Relaxed structures: TiNbSi4

One point defect at a time was put into TiNbSi4: Nb-on-Si antisite (site 4 of 4); Nb-on-Ti antisite; Nb vacancy. The perfect cell has 30 atoms. Its lattice was held, and the atoms relaxed.

A neutral Nb-on-Si antisite (site 4 of 4) in TiNbSi4 (Amm2), 30-atom cell, relaxed in PBEsol (VASP):
30
Lattice="-3.5769 -1.7619 -6.7893 3.5769 1.7619 -6.7893 3.5769 -7.0477 0" pbc="T T T"
Ti 1.788 -3.524 -12.184
Nb 0 0 -10.362
Si -0.009 -3.529 -10.258
Si 3.586 -3.519 -10.258
Si 1.748 -5.261 -10.213
Si 1.829 -1.786 -10.213
Nb -0.035 -5.273 -8.216
Nb 3.587 -5.223 -8.205
Nb -0.01 -1.824 -8.205
Nb 3.612 -1.775 -8.216
Si 1.782 -7.037 -7.597
Si 1.788 -3.524 -7.574
Si 1.795 -0.01 -7.597
Si -1.834 -3.531 -7.463
Si 5.411 -3.517 -7.463
Si 0 0 -5.989
Si 0.033 -3.559 -5.944
Si 3.544 -3.489 -5.944
Si 0.023 -7.16 -5.789
Si 3.554 0.112 -5.789
Ti 1.798 -5.285 -5.41
Ti 5.216 -5.28 -5.43
Ti -1.639 -1.768 -5.43
Ti 1.779 -1.763 -5.41
Si 1.828 -7.024 -3.422
Si 3.554 -5.281 -3.417
Si 1.788 -3.524 -3.445
Si 0.023 -1.767 -3.417
Si 1.749 -0.024 -3.422
Nb 0 0 -1.399

A neutral Nb-on-Ti antisite in TiNbSi4 (Amm2), 30-atom cell, relaxed in PBEsol (VASP):
30
Lattice="-3.5769 -1.7619 -6.7893 3.5769 1.7619 -6.7893 3.5769 -7.0477 0" pbc="T T T"
Ti 1.791 -3.513 -12.165
Si -0.008 -3.524 -10.252
Si 3.562 -7.046 -10.217
Si 1.79 -5.283 -10.235
Si 3.577 -3.524 -10.24
Si 1.787 -1.784 -10.194
Nb 0 -5.286 -8.24
Nb 3.574 -5.282 -8.227
Nb -0.007 -1.764 -8.235
Nb 3.58 -1.765 -8.227
Si 1.787 -7.037 -7.55
Si -1.787 -3.534 -7.55
Si 1.791 -3.523 -7.525
Si 5.363 -3.525 -7.525
Si 1.788 0 -7.546
Si -0.01 -7.024 -5.928
Si 3.59 -7.024 -5.932
Si 0.01 -3.548 -5.928
Si 3.577 -3.524 -5.9
Si 3.564 -0.023 -5.932
Ti 1.786 -5.297 -5.376
Ti 5.382 -5.285 -5.386
Nb -1.788 -1.762 -5.353
Ti 1.772 -1.763 -5.386
Si 3.585 -5.286 -3.462
Si 1.79 -7.026 -3.404
Si 1.787 -3.526 -3.446
Si 0.015 -1.764 -3.427
Si 1.788 0 -3.448
Nb 0.007 0.002 -1.446

A neutral Nb vacancy in TiNbSi4 (Amm2), 30-atom cell, relaxed in PBEsol (VASP):
29
Lattice="-3.5769 -1.7619 -6.7893 3.5769 1.7619 -6.7893 3.5769 -7.0477 0" pbc="T T T"
Ti 1.78 -3.516 -12.163
Si 1.788 -5.286 -10.214
Si 3.58 -3.51 -10.242
Si -0.004 -3.488 -10.148
Si 1.752 -1.766 -10.13
Si 0.004 -0.036 -10.148
Nb -0.004 -5.287 -8.2
Nb 3.581 -5.285 -8.2
Nb 3.607 -1.757 -8.214
Si 1.86 -7.17 -7.595
Si -1.684 -3.375 -7.627
Si 1.717 -3.401 -7.595
Si 1.684 -0.149 -7.627
Si 5.365 -3.524 -7.469
Si 3.577 0 -6.055
Si 0.001 -3.481 -5.96
Si -0.001 -0.043 -5.96
Si 0.024 -7.037 -5.913
Si 3.553 -3.535 -5.913
Ti 1.788 -5.286 -5.388
Ti 5.373 -5.294 -5.373
Ti -1.824 -1.772 -5.375
Ti 1.824 -1.752 -5.375
Si 3.574 -5.299 -3.453
Si 0 -1.762 -3.455
Si 1.77 -7.039 -3.445
Si 1.807 -3.532 -3.445
Si 1.825 0.004 -3.341
Nb 3.547 -7.053 -1.424
